Relaxed structures: Ta2NbN3

In Ta2NbN3, one Ta atom in 8 was replaced by V, Zr or Hf. All runs used one cell of 24 atoms, in which the atoms and the lattice relaxed.

V substituting for Ta in Ta2NbN3 (R32), 1 in 8, relaxed in r2SCAN:
{"group": "R3", "cell": {"a": 10.147, "c": 8.59}, "sites": [["N", "9b", 0.0004, 0.1646, 0.3348], ["N", "9b", 0.0005, 0.6655, 0.3333], ["N", "9b", 0.0014, 0.1679, 0.6653], ["N", "9b", 0.1672, 0.4989, 0.6667], ["Nb", "3a", 0, 0, 0.8303], ["Nb", "9b", 0.1671, 0.3353, 0.1669], ["Ta", "3a", 0, 0, 0.1692], ["Ta", "9b", 0.0001, 0.5001, 0.5005], ["Ta", "9b", 0.0022, 0.5004, 0.1659], ["V", "3a", 0, 0, 0.5]]}

V substituting for Ta in Ta2NbN3 (R32), 1 in 8, relaxed in LDA:
{"group": "R3", "cell": {"a": 10.037, "c": 8.489}, "sites": [["N", "9b", 0.0003, 0.6655, 0.3333], ["N", "9b", 0.0004, 0.1641, 0.3353], ["N", "9b", 0.0012, 0.1669, 0.6649], ["N", "9b", 0.1672, 0.4991, 0.6666], ["Nb", "3a", 0, 0, 0.8304], ["Nb", "9b", 0.1673, 0.3353, 0.167], ["Ta", "3a", 0, 0, 0.169], ["Ta", "9b", 0.0001, 0.5, 0.5005], ["Ta", "9b", 0.0022, 0.5006, 0.1659], ["V", "3a", 0, 0, 0.5001]]}

Zr substituting for Ta in Ta2NbN3 (R32), 1 in 8, relaxed in r2SCAN:
{"group": "R3", "cell": {"a": 10.24, "c": 8.655}, "sites": [["N", "9b", 0.002, 0.1718, 0.6703], ["N", "9b", 0.002, 0.6684, 0.6666], ["N", "9b", 0.1655, 0.4982, 0.9964], ["N", "9b", 0.1668, 0.4985, 0.6667], ["Nb", "3a", 0, 0, 0.8338], ["Nb", "9b", 0.0014, 0.5006, 0.8332], ["Ta", "3a", 0, 0, 0.1658], ["Ta", "9b", 0.166, 0.3335, 0.8339], ["Ta", "9b", 0.1671, 0.3349, 0.4994], ["Zr", "3a", 0, 0, 0.5008]]}

Zr substituting for Ta in Ta2NbN3 (R32), 1 in 8, relaxed in LDA:
{"group": "R3", "cell": {"a": 10.127, "c": 8.554}, "sites": [["N", "9b", 0.0016, 0.6681, 0.6666], ["N", "9b", 0.0017, 0.1715, 0.67], ["N", "9b", 0.1652, 0.498, 0.9966], ["N", "9b", 0.1669, 0.4988, 0.6667], ["Nb", "3a", 0, 0, 0.8337], ["Nb", "9b", 0.0011, 0.5003, 0.8332], ["Ta", "3a", 0, 0, 0.1658], ["Ta", "9b", 0.1663, 0.3335, 0.8339], ["Ta", "9b", 0.1669, 0.3345, 0.4994], ["Zr", "3a", 0, 0, 0.5008]]}

Hf substituting for Ta in Ta2NbN3 (R32), 1 in 8, relaxed in r2SCAN:
{"group": "R3", "cell": {"a": 10.227, "c": 8.649}, "sites": [["Hf", "3a", 0, 0, 0.5008], ["N", "9b", 0.0019, 0.1704, 0.6694], ["N", "9b", 0.002, 0.6684, 0.6666], ["N", "9b", 0.1667, 0.4994, 0.9973], ["N", "9b", 0.1668, 0.4984, 0.6667], ["Nb", "3a", 0, 0, 0.8338], ["Nb", "9b", 0.0012, 0.5006, 0.8333], ["Ta", "3a", 0, 0, 0.1658], ["Ta", "9b", 0.166, 0.3334, 0.8339], ["Ta", "9b", 0.1672, 0.3346, 0.4993]]}

Hf substituting for Ta in Ta2NbN3 (R32), 1 in 8, relaxed in LDA:
{"group": "R3", "cell": {"a": 10.115, "c": 8.548}, "sites": [["Hf", "3a", 0, 0, 0.5008], ["N", "9b", 0.0015, 0.6681, 0.6666], ["N", "9b", 0.0017, 0.1702, 0.6692], ["N", "9b", 0.1663, 0.4992, 0.9974], ["N", "9b", 0.1668, 0.4987, 0.6667], ["Nb", "3a", 0, 0, 0.8337], ["Nb", "9b", 0.0009, 0.5004, 0.8333], ["Ta", "3a", 0, 0, 0.1659], ["Ta", "9b", 0.1662, 0.3334, 0.8339], ["Ta", "9b", 0.167, 0.3343, 0.4993]]}
